Relaxed structures: Hf2S

A uniaxial stress strained Hf2S along [1-100]. Positive strain is tensile. The atoms and the rest of the lattice relaxed, so that the only stress is the imposed one.

Hf2S (P63/mmc), -0.8% uniaxial strain along [1-100], relaxed in r2SCAN (our DFT code):
{"group": "Cmcm", "cell": {"a": 3.391, "b": 5.811, "c": 11.758}, "sites": [["Hf", "8f", 0, 0.3322, 0.6002], ["S", "4c", 0, 0.0022, 0.25]]}

Hf2S (P63/mmc), -0.8% uniaxial strain along [1-100], relaxed in PBEsol (Quantum ESPRESSO):
{"group": "Cmcm", "cell": {"a": 3.354, "b": 5.749, "c": 11.689}, "sites": [["Hf", "8f", 0, 0.3321, 0.6015], ["S", "4c", 0, 0.0025, 0.25]]}

Hf2S (P63/mmc), -1.6% uniaxial strain along [1-100], relaxed in r2SCAN (our DFT code):
{"group": "Cmcm", "cell": {"a": 3.4, "b": 5.764, "c": 11.779}, "sites": [["Hf", "8f", 0, 0.3308, 0.6001], ["S", "4c", 0, 0.0045, 0.25]]}

Hf2S (P63/mmc), -1.6% uniaxial strain along [1-100], relaxed in PBEsol (Quantum ESPRESSO):
{"group": "Cmcm", "cell": {"a": 3.364, "b": 5.702, "c": 11.711}, "sites": [["Hf", "8f", 0, 0.3307, 0.6014], ["S", "4c", 0, 0.0051, 0.25]]}

Hf2S (P63/mmc), -2.4% uniaxial strain along [1-100], relaxed in r2SCAN (our DFT code):
{"group": "Cmcm", "cell": {"a": 3.41, "b": 5.717, "c": 11.798}, "sites": [["Hf", "8f", 0, 0.3294, 0.6001], ["S", "4c", 0, 0.007, 0.25]]}

Hf2S (P63/mmc), -2.4% uniaxial strain along [1-100], relaxed in PBEsol (Quantum ESPRESSO):
{"group": "Cmcm", "cell": {"a": 3.374, "b": 5.656, "c": 11.732}, "sites": [["Hf", "8f", 0, 0.3292, 0.6012], ["S", "4c", 0, 0.008, 0.25]]}

Hf2S (P63/mmc), -2.4% uniaxial strain along [1-100], other dimensions held, relaxed in r2SCAN (our DFT code):
{"group": "Cmcm", "cell": {"a": 3.382, "b": 5.717, "c": 11.74}, "sites": [["Hf", "8f", 0, 0.3304, 0.6001], ["S", "4c", 0, 0.0054, 0.25]]}

Hf2S (P63/mmc), -2.4% uniaxial strain along [1-100], other dimensions held, relaxed in PBEsol (Quantum ESPRESSO):
{"group": "Cmcm", "cell": {"a": 3.346, "b": 5.656, "c": 11.666}, "sites": [["Hf", "8f", 0, 0.3302, 0.6012], ["S", "4c", 0, 0.0061, 0.25]]}
